Relaxed structures: Sc4In2GaN7

In Sc4In2GaN7, every Ga atom was replaced by B or Al. Each began in the structure of Sc4In2GaN7, and the atoms and the lattice relaxed within its symmetry.

Sc4In2BN7 (I4mm), unstable to distortion according to a learned potential, relaxed in PBEsol (VASP):
{"group": "I4mm", "cell": {"a": 3.223, "c": 30.081}, "sites": [["B", "2a", 0, 0, 0.2877], ["In", "2a", 0, 0, 0.4234], ["In", "2a", 0, 0, 0.7192], ["N", "2a", 0, 0, 0.0748], ["N", "2a", 0, 0, 0.2342], ["N", "2a", 0, 0, 0.3387], ["N", "2a", 0, 0, 0.5013], ["N", "2a", 0, 0, 0.6458], ["N", "2a", 0, 0, 0.7847], ["N", "2a", 0, 0, 0.9246], ["Sc", "2a", 0, 0, 0], ["Sc", "2a", 0, 0, 0.1463], ["Sc", "2a", 0, 0, 0.5733], ["Sc", "2a", 0, 0, 0.8459]]}

Sc4In2AlN7 (I4mm), unstable to distortion according to a learned potential, relaxed in PBEsol (VASP):
{"group": "I4mm", "cell": {"a": 3.176, "c": 31.315}, "sites": [["Al", "2a", 0, 0, 0.2859], ["In", "2a", 0, 0, 0.4265], ["In", "2a", 0, 0, 0.7164], ["N", "2a", 0, 0, 0.0729], ["N", "2a", 0, 0, 0.22], ["N", "2a", 0, 0, 0.3506], ["N", "2a", 0, 0, 0.5024], ["N", "2a", 0, 0, 0.6425], ["N", "2a", 0, 0, 0.7861], ["N", "2a", 0, 0, 0.9275], ["Sc", "2a", 0, 0, 0.0007], ["Sc", "2a", 0, 0, 0.1438], ["Sc", "2a", 0, 0, 0.5723], ["Sc", "2a", 0, 0, 0.8525]]}
